Relaxed structures: InGaP2

One point defect at a time was put into InGaP2: P vacancy (next to 4 In); In vacancy (site 1 of 2); In interstitial. The perfect cell has 32 atoms. Its lattice was held, and the atoms relaxed.

A neutral P vacancy (next to 4 In) in InGaP2 (P3m1), 32-atom cell, relaxed in LDA (VASP):
{"group": "P3m1", "cell": {"a": 7.908, "c": 13.098}, "sites": [["Ga", "1a", 0, 0, 0.2588], ["Ga", "1b", "1/3", "2/3", 0.4911], ["Ga", "3d", 0.3314, 0.1657, 0.4959], ["Ga", "3d", 0.5007, 0.0015, 0.2539], ["In", "1a", 0, 0, 0.7618], ["In", "1b", "1/3", "2/3", 0.0058], ["In", "3d", 0.0024, 0.5012, 0.7463], ["In", "3d", 0.2962, 0.1481, 0.999], ["P", "1a", 0, 0, 0.4387], ["P", "1b", "1/3", "2/3", 0.2004], ["P", "1b", "1/3", "2/3", 0.6699], ["P", "3d", 0.3289, 0.1645, 0.6772], ["P", "3d", 0.3291, 0.1646, 0.1966], ["P", "3d", 0.5009, 0.0018, 0.4368], ["P", "3d", 0.5023, 0.0047, 0.9376]]}

A neutral In vacancy (site 1 of 2) in InGaP2 (P3m1), 32-atom cell, spin-polarized, relaxed in LDA (VASP):
{"group": "P3m1", "cell": {"a": 7.908, "c": 13.098}, "sites": [["Ga", "1a", 0, 0, 0.4918], ["Ga", "1c", "2/3", "1/3", 0.2533], ["Ga", "3d", 0.0006, 0.5003, 0.4929], ["Ga", "3d", 0.1636, 0.3273, 0.252], ["In", "1c", "2/3", "1/3", 0.7438], ["In", "3d", 0.0095, 0.5047, 0.0029], ["In", "3d", 0.1648, 0.3297, 0.7541], ["P", "1a", 0, 0, 0.1912], ["P", "1a", 0, 0, 0.6706], ["P", "1c", "2/3", "1/3", 0.4361], ["P", "1c", "2/3", "1/3", 0.9354], ["P", "3d", 0.0011, 0.5005, 0.1985], ["P", "3d", 0.0045, 0.5022, 0.6733], ["P", "3d", 0.143, 0.2861, 0.9449], ["P", "3d", 0.1663, 0.3326, 0.4352]]}

A neutral In interstitial in InGaP2 (P3m1), 32-atom cell, relaxed in LDA (VASP):
33
Lattice="7.9084 0 0 -3.9542 6.8489 0 0 0 13.0982" pbc="T T T"
In 2.061 1.19 0.1
In 5.971 1.232 0.093
In 4.053 4.555 0.093
In -0.054 4.534 0.169
Ga 2.021 5.733 1.684
P 2.173 1.255 2.605
P 5.926 1.295 2.668
P 4.084 4.484 2.668
P -0.012 4.559 2.752
Ga 4.005 0.064 3.445
Ga 2.058 3.436 3.445
In 0.152 0.088 3.455
Ga -1.922 3.456 3.573
P 4.016 0.038 5.778
P 2.041 3.459 5.778
P 0.067 0.039 5.924
P -1.926 3.454 5.873
Ga 2.057 1.187 6.528
Ga 5.975 1.164 6.536
Ga 0.069 4.606 6.473
Ga 3.995 4.593 6.536
P 0.081 4.613 8.807
P 5.983 1.141 8.865
P 2.052 1.185 8.86
P 3.979 4.611 8.865
In -1.914 3.461 9.657
In 0.078 0.045 9.803
In 4.002 0.018 9.808
In 2.017 3.457 9.808
P -1.938 3.447 12.158
P 0.066 0.038 12.316
P 1.993 3.481 12.306
P 0.057 6.834 12.306
